Relaxed structures: Fe2Al3

One point defect at a time was put into Fe2Al3: Fe vacancy; Al-on-Fe antisite. The perfect cell has 25 atoms. Its lattice was held, and the atoms relaxed.

A neutral Fe vacancy in Fe2Al3 (I4/mmm), 25-atom cell, spin-polarized, relaxed in r2SCAN:
{"group": "I4", "cell": {"a": 6.523, "c": 14.207}, "sites": [["Al", "2a", 0, 0, 0.4062], ["Al", "2a", 0, 0, 0.6001], ["Al", "2a", 0, 0, 0.7806], ["Al", "8c", 0.099, 0.3076, 0.2898], ["Al", "8c", 0.101, 0.2905, 0.1033], ["Al", "8c", 0.1014, 0.2785, 0.9123], ["Fe", "2a", 0, 0, 0.2093], ["Fe", "8c", 0.0834, 0.3076, 0.4977], ["Fe", "8c", 0.1016, 0.3017, 0.698]]}

A neutral Fe vacancy in Fe2Al3 (I4/mmm), 25-atom cell, spin-polarized, relaxed in PBEsol:
{"group": "I4", "cell": {"a": 6.515, "c": 14.241}, "sites": [["Al", "2a", 0, 0, 0.408], ["Al", "2a", 0, 0, 0.5977], ["Al", "2a", 0, 0, 0.7804], ["Al", "8c", 0.0997, 0.2865, 0.9153], ["Al", "8c", 0.1, 0.2958, 0.1004], ["Al", "8c", 0.101, 0.3084, 0.2899], ["Fe", "2a", 0, 0, 0.2097], ["Fe", "8c", 0.0917, 0.3022, 0.4983], ["Fe", "8c", 0.1041, 0.3022, 0.6972]]}

A neutral Al-on-Fe antisite in Fe2Al3 (I4/mmm), 25-atom cell, spin-polarized, relaxed in r2SCAN:
{"group": "I4", "cell": {"a": 6.523, "c": 14.207}, "sites": [["Al", "2a", 0, 0, 0.006], ["Al", "2a", 0, 0, 0.4149], ["Al", "2a", 0, 0, 0.6011], ["Al", "2a", 0, 0, 0.7864], ["Al", "8c", 0.102, 0.2956, 0.2876], ["Al", "8c", 0.1044, 0.3142, 0.9062], ["Al", "8c", 0.1081, 0.3203, 0.104], ["Fe", "2a", 0, 0, 0.1932], ["Fe", "8c", 0.1026, 0.3006, 0.7034], ["Fe", "8c", 0.1089, 0.3034, 0.4984]]}

A neutral Al-on-Fe antisite in Fe2Al3 (I4/mmm), 25-atom cell, spin-polarized, relaxed in PBEsol:
{"group": "I4", "cell": {"a": 6.515, "c": 14.241}, "sites": [["Al", "2a", 0, 0, 0.0067], ["Al", "2a", 0, 0, 0.416], ["Al", "2a", 0, 0, 0.6013], ["Al", "2a", 0, 0, 0.7862], ["Al", "8c", 0.1015, 0.2954, 0.2871], ["Al", "8c", 0.1045, 0.3131, 0.9068], ["Al", "8c", 0.108, 0.319, 0.1036], ["Fe", "2a", 0, 0, 0.1923], ["Fe", "8c", 0.1029, 0.3008, 0.703], ["Fe", "8c", 0.1084, 0.3037, 0.4988]]}
